Monoclinic Cs4ZnHgCl8 from first principles

Cs4ZnHgCl8 was derived from Cs2HgI4 (P21) by replacing I by Cl, then replacing 50% of the Hg by Zn in an ordered pattern.

How was it computed?
The geometry is from PBEsol (GPAW, 500 eV cutoff) under symmetry constraints. Single-point runs followed with the hybrid HSE06@PBE (GPAW). Values from the machine-learned potential PET-OMat-S follow a separate relaxation.

Computing times, on virtual CPUs of a shared AMD EPYC server
Method | k-points | One run
PBEsol (GPAW) | 4×3×3 | 8.7 min on 4 CPUs
r2SCAN (VASP) | 4×3×3 | not given
HSE06@PBE (GPAW) | 2×2×2 | 4.2 min on 4 CPUs
PET-OMat-S | n/a | under 1 s on 1 CPU
One run is the wall time to compute the 14-atom cell from scratch, at fixed geometry with those k-points, plus any analysis of its bands, orbitals and charges, which differs between methods.

Spin-orbit coupling is left out of the properties listed below, though the crystal holds Hg.

Where are the atoms?
The crystal is monoclinic (Pm). Its primitive cell in POSCAR format:
Cs4ZnHgCl8
1.0
-2.481 6.6219 0.0001
0 -0.0001 7.2984
9.8088 0.0519 0
Cl Cs Zn Hg
8 4 1 1
Direct
0.0387 0.49 0.7862
0.4064 0.2574 0.1537
0.6465 0.7574 0.4519
0.0387 0.0249 0.7862
0.568 0.7574 0.8598
0.9847 0.0109 0.2183
0.3466 0.2574 0.523
0.9847 0.5039 0.2183
0.6796 0.2574 0.9123
0.1956 0.7574 0.531
0.3093 0.7574 0.0926
0.8049 0.2574 0.4645
0.1911 0.2574 0.2767
0.8052 0.7574 0.7258

What does the calculation predict?
Property | Method and value
Band gap (eV) | PBEsol gives 3.14, HSE06@PBE gives 4.52
Formation energy (eV/atom) | PBEsol gives −1.630, PET-OMat-S gives −1.735
Volume per atom (Å³) | PBEsol gives 33.93, PET-OMat-S gives 38.89
Bulk modulus (GPa) | PET-OMat-S gives 7
Harmonic-mean electron mass (m_e) | PBEsol gives 0.759

In PBEsol the gap is direct; the valence edge is mainly Cl p; the conduction edge is mainly Hg s and Cl p.

What is known of its stability?
At 0 K, PET-OMat-S finds no imaginary vibration in a supercell of 56 atoms.